Tetragonal Sr2Si2S5O from first principles

Sr2Si2S5O was modelled from SrSiO3 (Pm-3m) by replacing 83.3% of the O by S in an ordered pattern.

How was it computed?
VASP relaxed the cell in r2SCAN, with PBE PAW potentials (O, Si, S, Sr_sv), a 520 eV cutoff, Gaussian smearing of 0.1 eV. A copy was also relaxed with PBEsol (VASP) and the machine-learned potential SevenNet-l3i5.

Computing times, on virtual CPUs of a shared Intel Xeon server
Method | k-points | One run
r2SCAN (VASP) | 8×8×8 | not given
r2SCAN (GPAW) | 8×8×8 | 9.8 min on 8 CPUs
PBEsol (VASP) | 8×8×8 | not given
HSE06 (VASP) | 5×5×5 | not given
SevenNet-l3i5 | n/a | under 1 s on 1 CPU
One run is the wall time to compute the 10-atom cell from scratch, at fixed geometry with those k-points, plus any analysis of its bands, orbitals and charges, which differs between methods.

A machine-learned potential finds that this structure, once disturbed, distorts and gains at least 337 meV per atom. The formation energy's elemental references include the S8 molecule. The density of states is a broadened average over interpolated bands, and can be 20% or more from the value at the Fermi level itself.

Where are the atoms?
The crystal is tetragonal (I4/mmm). Its primitive cell in extended XYZ format, in Å:
10
Lattice="4.7865 0 4.7865 0 4.0173 4.7865 -4.7865 0 4.7865" pbc="T T T"
S 0 2.009 2.393
S 0 2.009 7.18
S -2.393 0 2.393
S -2.393 2.009 4.787
S 2.393 2.009 4.787
O 2.393 0 2.393
Si -2.393 1.712 7.18
Si 2.393 2.305 7.18
Sr 0 0 0
Sr 0 0 4.787

What does the calculation predict?
Property | Method and value
Formation energy (eV/atom) | r2SCAN gives −1.310, PBEsol gives −1.262, SevenNet-l3i5 gives −1.150
Volume per atom (Å³) | r2SCAN gives 18.41, PBEsol gives 17.98, SevenNet-l3i5 gives 18.80
Bulk modulus (GPa) | SevenNet-l3i5 gives 77
Density of states within 0.4 eV of E_F (states/eV per atom) | r2SCAN gives 0.33, PBEsol gives 0.35

It has no band gap in r2SCAN, and the states at the Fermi level are mainly S p.

What is known of its stability?
At 0 K, SevenNet-l3i5 finds it unstable, with imaginary vibration at the zone centre (down to 255i cm⁻¹).